Computed properties of Mo3Rh (Cmcm)

Mo3Rh was modelled from Ru3Rh (Cmcm; itself made from Ru by substitution) by replacing Ru by Mo.

VASP relaxed the cell in PBE, with PBE PAW potentials (Mo_sv, Rh_pv), a 450 eV cutoff, Gaussian smearing of 0.1 eV.

Computing times, on virtual CPUs of a shared server
Method | k-points | One run
PBE (VASP) | 8×8×8 | 4.1 min on 4 CPUs
One run is the wall time to compute the 8-atom cell from scratch, at fixed geometry with those k-points, plus any analysis of its bands, orbitals and charges, which differs between methods.

The density of states is a broadened average over interpolated bands, and can be 20% or more from the value at the Fermi level itself.

Property | PBE
Formation energy (eV/atom) | 0.096
Volume per atom (Å³) | 15.48
Density of states within 0.4 eV of E_F (states/eV per atom) | 1.00

It has no band gap in PBE, and the states at the Fermi level are mainly Mo d and Rh d. The machine-learned potential SevenNet-l3i5 has no result, as it relaxes the crystal to another structure.

In PBE it is unstable against its elements.

data_Mo3Rh
_symmetry_space_group_name_H-M 'Cmcm'
_symmetry_Int_Tables_number 63
_cell_length_a 5.928
_cell_length_b 9.351
_cell_length_c 4.468
_cell_angle_alpha 90
_cell_angle_beta 90
_cell_angle_gamma 90
loop_
_atom_site_label
_atom_site_fract_x
_atom_site_fract_y
_atom_site_fract_z
Mo1 0 0.1173 0.25
Mo2 0.2548 0.3575 0.25
Rh1 0 0.5906 0.25